VCoGe (P63/mmc)

This crystal was derived from MnCoGe (P63/mmc) by replacing Mn by V.

The geometry is from PBEsol (VASP, 500 eV cutoff) under symmetry constraints. Values from the machine-learned potential MACE-MPA-0 follow a separate relaxation.

Computing times, on virtual CPUs of a shared server
Method | k-points | One run
PBEsol (VASP) | 10×10×7 | 60 s on 1 CPU
r2SCAN (VASP) | 10×10×7 | 5.4 min on 1 CPU
MACE-MPA-0 | n/a | under 1 s on 1 CPU
One run is the wall time to compute the 6-atom cell from scratch, at fixed geometry with those k-points, plus any analysis of its bands, orbitals and charges, which differs between methods.

The density of states is a broadened average over interpolated bands, and can be 20% or more from the value at the Fermi level itself. The properties listed below are for a state with no moment on Co.

Property | PBEsol | MACE-MPA-0
Formation energy (eV/atom) | −0.363 | −0.296
Volume per atom (Å³) | 12.08 | 12.37
Bulk modulus (GPa) | n/a | 186
Density of states at E_F (states/eV per atom) | 1.02 | n/a
Highest phonon at Γ (cm⁻¹) | 303 | 228

It has no band gap in PBEsol, and the states at the Fermi level are mainly V d and Co d.

At 0 K, PBEsol finds no imaginary vibration at the zone centre.

{"space_group": "P63/mmc (No. 194)", "abc_angstrom": [4.079, 4.079, 5.033], "angles": [90, 90, 120], "sites": [["V", "2a", 0, 0, 0], ["Co", "2d", 0.6667, 0.3333, 0.25], ["Ge", "2c", 0.3333, 0.6667, 0.25]]}